Relaxed structures: Ca4Pd2Au

In Ca4Pd2Au, every Ca atom was replaced by Sr or Ba. Each began in the structure of Ca4Pd2Au, and the atoms and the lattice relaxed within its symmetry.

Ca4Pd2Au (R-3m), relaxed in PBEsol (VASP):
{"group": "R-3m", "cell": {"a": 4.96, "c": 24.213}, "sites": [["Au", "3a", 0, 0, 0], ["Ca", "6c", 0, 0, 0.1261], ["Ca", "6c", 0, 0, 0.3767], ["Pd", "6c", 0, 0, 0.2522]]}

Sr4Pd2Au (R-3m), relaxed in PBEsol (VASP):
{"group": "R-3m", "cell": {"a": 5.235, "c": 25.695}, "sites": [["Au", "3a", 0, 0, 0], ["Pd", "6c", 0, 0, 0.2504], ["Sr", "6c", 0, 0, 0.125], ["Sr", "6c", 0, 0, 0.3752]]}

Ba4Pd2Au (R-3m), relaxed in PBEsol (VASP):
{"group": "R-3m", "cell": {"a": 5.385, "c": 26.614}, "sites": [["Au", "3a", 0, 0, 0], ["Ba", "6c", 0, 0, 0.1252], ["Ba", "6c", 0, 0, 0.375], ["Pd", "6c", 0, 0, 0.2489]]}

Ba4Pd2Au (R-3m), held on the lattice of Ca4Pd2Au, relaxed in r2SCAN (VASP):
{"group": "R-3m", "cell": {"a": 5.012, "c": 24.537}, "sites": [["Au", "3a", 0, 0, 0], ["Ba", "6c", 0, 0, 0.1303], ["Ba", "6c", 0, 0, 0.3825], ["Pd", "6c", 0, 0, 0.2545]]}

Ba4Pd2Au (R-3m), held on the lattice of Ca4Pd2Au, relaxed in PBEsol (VASP):
{"group": "R-3m", "cell": {"a": 4.96, "c": 24.213}, "sites": [["Au", "3a", 0, 0, 0], ["Ba", "6c", 0, 0, 0.1303], ["Ba", "6c", 0, 0, 0.383], ["Pd", "6c", 0, 0, 0.2553]]}
